Relaxed structures: HfZrNbN2

The amount of B in HfZrNbN2 was varied, by putting it in place of one N atom (next to 3 Hf and 3 Zr) in cells of 35, 20 and 10 atoms. In each cell the atoms and the lattice relaxed.

HfZrNbN2 (R3m), relaxed in r2SCAN+SOC:
{"group": "R3m", "cell": {"a": 3.189, "c": 23.004}, "sites": [["Hf", "3a", 0, 0, 0.7806], ["N", "3a", 0, 0, 0.3913], ["N", "3a", 0, 0, 0.6076], ["Nb", "3a", 0, 0, 0.2216], ["Zr", "3a", 0, 0, 0.999]]}

HfZrNbN2 (R3m), relaxed in HSE06:
{"group": "R3m", "cell": {"a": 3.178, "c": 22.933}, "sites": [["Hf", "3a", 0, 0, 0.7807], ["N", "3a", 0, 0, 0.3907], ["N", "3a", 0, 0, 0.6078], ["Nb", "3a", 0, 0, 0.222], ["Zr", "3a", 0, 0, 0.9988]]}

HfZrNbN2 (R3m), relaxed in HSE03:
{"group": "R3m", "cell": {"a": 3.18, "c": 22.941}, "sites": [["Hf", "3a", 0, 0, 0.2194], ["N", "3a", 0, 0, 0.3923], ["N", "3a", 0, 0, 0.6092], ["Nb", "3a", 0, 0, 0.7779], ["Zr", "3a", 0, 0, 0.0012]]}

B substituting for N (next to 3 Hf and 3 Zr) in HfZrNbN2 (R3m), 7.14% B, relaxed in r2SCAN:
{"group": "R3", "cell": {"a": 8.465, "c": 23.102}, "sites": [["B", "3a", 0, 0, 0.2491], ["Hf", "3a", 0, 0, 0.6378], ["Hf", "9b", 0.0484, 0.8054, 0.3052], ["Hf", "9b", 0.1405, 0.4293, 0.6376], ["N", "3a", 0, 0, 0.4654], ["N", "9b", 0.045, 0.81, 0.9152], ["N", "9b", 0.0469, 0.8085, 0.131], ["N", "9b", 0.1444, 0.4318, 0.2484], ["N", "9b", 0.1458, 0.4293, 0.4644], ["Nb", "3a", 0, 0, 0.0785], ["Nb", "9b", 0.0513, 0.8121, 0.7447], ["Nb", "9b", 0.1432, 0.4293, 0.0794], ["Zr", "3a", 0, 0, 0.8557], ["Zr", "9b", 0.0468, 0.8083, 0.5226], ["Zr", "9b", 0.143, 0.4289, 0.856]]}

B substituting for N (next to 3 Hf and 3 Zr) in HfZrNbN2 (R3m), 7.14% B, relaxed in PBEsol:
{"group": "R3", "cell": {"a": 8.423, "c": 22.871}, "sites": [["B", "3a", 0, 0, 0.8934], ["Hf", "3a", 0, 0, 0.5054], ["Hf", "9b", 0.0446, 0.2375, 0.1723], ["Hf", "9b", 0.1383, 0.7152, 0.5043], ["N", "3a", 0, 0, 0.6783], ["N", "9b", 0.0463, 0.2355, 0.5607], ["N", "9b", 0.0499, 0.2377, 0.346], ["N", "9b", 0.1421, 0.7135, 0.6791], ["N", "9b", 0.143, 0.7122, 0.894], ["Nb", "3a", 0, 0, 0.0635], ["Nb", "9b", 0.0475, 0.2376, 0.7294], ["Nb", "9b", 0.1452, 0.7175, 0.0639], ["Zr", "3a", 0, 0, 0.2872], ["Zr", "9b", 0.0478, 0.2394, 0.9541], ["Zr", "9b", 0.1416, 0.7132, 0.287]]}

B substituting for N (next to 3 Hf and 3 Zr) in HfZrNbN2 (R3m), 7.14% B, relaxed in r2SCAN+SOC:
{"group": "R3", "cell": {"a": 8.463, "c": 23.094}, "sites": [["B", "3a", 0, 0, 0.1063], ["Hf", "3a", 0, 0, 0.4949], ["Hf", "9b", 0.0484, 0.8054, 0.1624], ["Hf", "9b", 0.1405, 0.4293, 0.4947], ["N", "3a", 0, 0, 0.3225], ["N", "9b", 0.045, 0.81, 0.7724], ["N", "9b", 0.0469, 0.8085, 0.9881], ["N", "9b", 0.1444, 0.4318, 0.1056], ["N", "9b", 0.1458, 0.4293, 0.3215], ["Nb", "3a", 0, 0, 0.9356], ["Nb", "9b", 0.0513, 0.812, 0.6019], ["Nb", "9b", 0.1431, 0.4293, 0.9365], ["Zr", "3a", 0, 0, 0.7129], ["Zr", "9b", 0.0468, 0.8084, 0.3798], ["Zr", "9b", 0.143, 0.4289, 0.7131]]}

B substituting for N (next to 3 Hf and 3 Zr) in HfZrNbN2 (R3m), 7.14% B, relaxed in HSE06:
{"group": "R3", "cell": {"a": 8.431, "c": 23.041}, "sites": [["B", "3a", 0, 0, 0.2486], ["Hf", "3a", 0, 0, 0.6378], ["Hf", "9b", 0.0483, 0.8056, 0.3053], ["Hf", "9b", 0.1406, 0.4293, 0.6376], ["N", "3a", 0, 0, 0.4654], ["N", "9b", 0.0451, 0.8101, 0.9148], ["N", "9b", 0.0469, 0.8085, 0.1311], ["N", "9b", 0.1443, 0.4319, 0.248], ["N", "9b", 0.1458, 0.4293, 0.4645], ["Nb", "3a", 0, 0, 0.0789], ["Nb", "9b", 0.0514, 0.8121, 0.7451], ["Nb", "9b", 0.1433, 0.4294, 0.0798], ["Zr", "3a", 0, 0, 0.8556], ["Zr", "9b", 0.0467, 0.8084, 0.5225], ["Zr", "9b", 0.1429, 0.4288, 0.8558]]}

B substituting for N (next to 3 Hf and 3 Zr) in HfZrNbN2 (R3m), 12.5% B, relaxed in r2SCAN:
{"group": "R3m", "cell": {"a": 6.42, "c": 23.131}, "sites": [["B", "3a", 0, 0, 0.1083], ["Hf", "3a", 0, 0, 0.7195], ["Hf", "9b", 0.1688, 0.3375, 0.0521], ["N", "3a", 0, 0, 0.8939], ["N", "9b", 0.0008, 0.5004, 0.1085], ["N", "9b", 0.168, 0.3359, 0.2259], ["Nb", "3a", 0, 0, 0.2775], ["Nb", "9b", 0.0014, 0.5007, 0.2786], ["Zr", "3a", 0, 0, 0.5011], ["Zr", "9b", 0.0002, 0.5001, 0.5014]]}

B substituting for N (next to 3 Hf and 3 Zr) in HfZrNbN2 (R3m), 12.5% B, relaxed in PBEsol:
{"group": "R3m", "cell": {"a": 6.391, "c": 22.874}, "sites": [["B", "3a", 0, 0, 0.3921], ["Hf", "3a", 0, 0, 0.7798], ["Hf", "9b", 0.0049, 0.5025, 0.7811], ["N", "3a", 0, 0, 0.6053], ["N", "9b", 0.0023, 0.5011, 0.6068], ["N", "9b", 0.1671, 0.3342, 0.7253], ["Nb", "3a", 0, 0, 0.2235], ["Nb", "9b", 0.1675, 0.3349, 0.5557], ["Zr", "3a", 0, 0, 0.9987], ["Zr", "9b", 0.1675, 0.3351, 0.3313]]}

B substituting for N (next to 3 Hf and 3 Zr) in HfZrNbN2 (R3m), 12.5% B, relaxed in r2SCAN+SOC:
{"group": "R3m", "cell": {"a": 6.419, "c": 23.122}, "sites": [["B", "3a", 0, 0, 0.8918], ["Hf", "3a", 0, 0, 0.2804], ["Hf", "9b", 0.0042, 0.5021, 0.2812], ["N", "3a", 0, 0, 0.1061], ["N", "9b", 0.0026, 0.5013, 0.1074], ["N", "9b", 0.1671, 0.3342, 0.2249], ["Nb", "3a", 0, 0, 0.7224], ["Nb", "9b", 0.1674, 0.3347, 0.0547], ["Zr", "3a", 0, 0, 0.4989], ["Zr", "9b", 0.1668, 0.3335, 0.8319]]}

B substituting for N (next to 3 Hf and 3 Zr) in HfZrNbN2 (R3m), 12.5% B, relaxed in HSE06:
{"group": "R3m", "cell": {"a": 6.395, "c": 23.076}, "sites": [["B", "3a", 0, 0, 0.1087], ["Hf", "3a", 0, 0, 0.7194], ["Hf", "9b", 0.1686, 0.3372, 0.0521], ["N", "3a", 0, 0, 0.8938], ["N", "9b", 0.0009, 0.5005, 0.109], ["N", "9b", 0.1678, 0.3356, 0.2257], ["Nb", "3a", 0, 0, 0.2771], ["Nb", "9b", 0.0016, 0.5008, 0.2782], ["Zr", "3a", 0, 0, 0.5013], ["Zr", "9b", 0.0004, 0.5002, 0.5016]]}

B substituting for N (next to 3 Hf and 3 Zr) in HfZrNbN2 (R3m), 25% B, relaxed in r2SCAN:
10
Lattice="-3.2282 0 0 1.6141 2.7957 0 1.6141 0.9319 -15.5561" pbc="T T T"
Zr -1.614 0.932 -15.434
N 1.614 2.796 -14.062
Nb 0 1.864 -12.87
Hf -1.614 0.932 -10.438
N 1.614 2.796 -9.13
Zr 0 1.864 -7.772
N -1.614 0.932 -6.475
Nb 1.614 2.796 -5.298
Hf 0 1.864 -2.721
B -1.614 0.932 -1.361

B substituting for N (next to 3 Hf and 3 Zr) in HfZrNbN2 (R3m), 25% B, relaxed in PBEsol:
10
Lattice="-3.205 0 0 1.6025 2.7756 0 1.6025 0.9252 -15.4334" pbc="T T T"
Zr -1.602 0.925 -15.292
N 1.602 2.776 -13.948
Nb 0 1.85 -12.782
Hf -1.602 0.925 -10.345
N 1.602 2.776 -9.064
Zr 0 1.85 -7.715
N -1.602 0.925 -6.408
Nb 1.602 2.776 -5.263
Hf 0 1.85 -2.712
B -1.602 0.925 -1.355

B substituting for N (next to 3 Hf and 3 Zr) in HfZrNbN2 (R3m), 25% B, relaxed in r2SCAN+SOC:
10
Lattice="-3.2269 0 0 1.6135 2.7946 0 1.6135 0.9315 -15.5539" pbc="T T T"
Zr -1.613 0.932 -15.431
N 1.613 2.795 -14.06
Nb 0 1.863 -12.867
Hf -1.613 0.932 -10.435
N 1.613 2.795 -9.13
Zr 0 1.863 -7.771
N -1.613 0.932 -6.473
Nb 1.613 2.795 -5.295
Hf 0 1.863 -2.722
B -1.613 0.932 -1.363

B substituting for N (next to 3 Hf and 3 Zr) in HfZrNbN2 (R3m), 25% B, relaxed in HSE06:
10
Lattice="-3.2182 0 0 1.6091 2.7871 0 1.6091 0.929 -15.5148" pbc="T T T"
Zr -1.609 0.929 -15.388
N 1.609 2.787 -14.027
Nb 0 1.858 -12.842
Hf -1.609 0.929 -10.416
N 1.609 2.787 -9.103
Zr 0 1.858 -7.746
N -1.609 0.929 -6.459
Nb 1.609 2.787 -5.302
Hf 0 1.858 -2.705
B -1.609 0.929 -1.344

B substituting for N (next to 3 Hf and 3 Zr) in HfZrNbN2 (R3m), 25% B, relaxed in HSE03:
10
Lattice="-3.2193 0 0 1.6097 2.788 0 1.6097 0.9293 -15.5231" pbc="T T T"
Zr -1.61 0.929 -15.392
N 1.61 2.788 -14.032
Nb 0 1.859 -12.85
Hf -1.61 0.929 -10.418
N 1.61 2.788 -9.108
Zr 0 1.859 -7.752
N -1.61 0.929 -6.461
Nb 1.61 2.788 -5.306
Hf 0 1.859 -2.711
B -1.61 0.929 -1.346
